Relaxed structures: UCu2Si2

In UCu2Si2, every Cu atom was replaced by Ni, Ru, Pd or Au. Each began in the structure of UCu2Si2, and the atoms and the lattice relaxed within its symmetry.

UNi2Si2 (I4/mmm), spin-polarized, relaxed in PBEsol (VASP):
{"group": "I4/mmm", "cell": {"a": 3.898, "c": 9.422}, "sites": [["Ni", "4d", 0, 0.5, 0.25], ["Si", "4e", 0, 0, 0.3762], ["U", "2a", 0, 0, 0]]}

URu2Si2 (I4/mmm), spin-polarized, not the ground state, relaxed in PBEsol (VASP):
{"group": "I4/mmm", "cell": {"a": 4.089, "c": 9.461}, "sites": [["Ru", "4d", 0, 0.5, 0.25], ["Si", "4e", 0, 0, 0.3749], ["U", "2a", 0, 0, 0]]}

UAu2Si2 (I4/mmm), spin-polarized, relaxed in PBEsol (VASP):
{"group": "I4/mmm", "cell": {"a": 4.136, "c": 10.393}, "sites": [["Au", "4d", 0, 0.5, 0.25], ["Si", "4e", 0, 0, 0.3907], ["U", "2a", 0, 0, 0]]}

UAu2Si2 (I4/mmm), spin-polarized, relaxed in HSE06 (our DFT code):
{"group": "I4/mmm", "cell": {"a": 4.236, "c": 10.465}, "sites": [["Au", "4d", 0, 0.5, 0.25], ["Si", "4e", 0, 0, 0.3885], ["U", "2a", 0, 0, 0]]}
